Relaxed structures: Ti4Ir2Co

In Ti4Ir2Co, every Ti atom was replaced by Mn, Zr or Hf. Each began in the structure of Ti4Ir2Co, and the atoms and the lattice relaxed within its symmetry.

Ti4Ir2Co (R-3m), spin-polarized, relaxed in PBEsol (VASP):
{"group": "R-3m", "cell": {"a": 4.254, "c": 20.67}, "sites": [["Co", "3a", 0, 0, 0], ["Ir", "6c", 0, 0, 0.2529], ["Ti", "6c", 0, 0, 0.1278], ["Ti", "6c", 0, 0, 0.3786]]}

Mn4Ir2Co (R-3m), spin-polarized, relaxed in PBEsol (VASP):
{"group": "R-3m", "cell": {"a": 4.112, "c": 19.703}, "sites": [["Co", "3a", 0, 0, 0], ["Ir", "6c", 0, 0, 0.2559], ["Mn", "6c", 0, 0, 0.1298], ["Mn", "6c", 0, 0, 0.3831]]}

Hf4Ir2Co (R-3m), spin-polarized, relaxed in PBEsol (VASP):
{"group": "R-3m", "cell": {"a": 4.492, "c": 21.903}, "sites": [["Co", "3a", 0, 0, 0], ["Hf", "6c", 0, 0, 0.126], ["Hf", "6c", 0, 0, 0.3766], ["Ir", "6c", 0, 0, 0.2513]]}

Mn4Ir2Co (R-3m), held on the lattice of Ti4Ir2Co, spin-polarized, relaxed in r2SCAN (VASP):
{"group": "R-3m", "cell": {"a": 4.309, "c": 20.842}, "sites": [["Co", "3a", 0, 0, 0], ["Ir", "6c", 0, 0, 0.2529], ["Mn", "6c", 0, 0, 0.1271], ["Mn", "6c", 0, 0, 0.3782]]}

Mn4Ir2Co (R-3m), held on the lattice of Ti4Ir2Co, spin-polarized, relaxed in PBEsol (VASP):
{"group": "R-3m", "cell": {"a": 4.254, "c": 20.669}, "sites": [["Co", "3a", 0, 0, 0], ["Ir", "6c", 0, 0, 0.2559], ["Mn", "6c", 0, 0, 0.128], ["Mn", "6c", 0, 0, 0.3801]]}
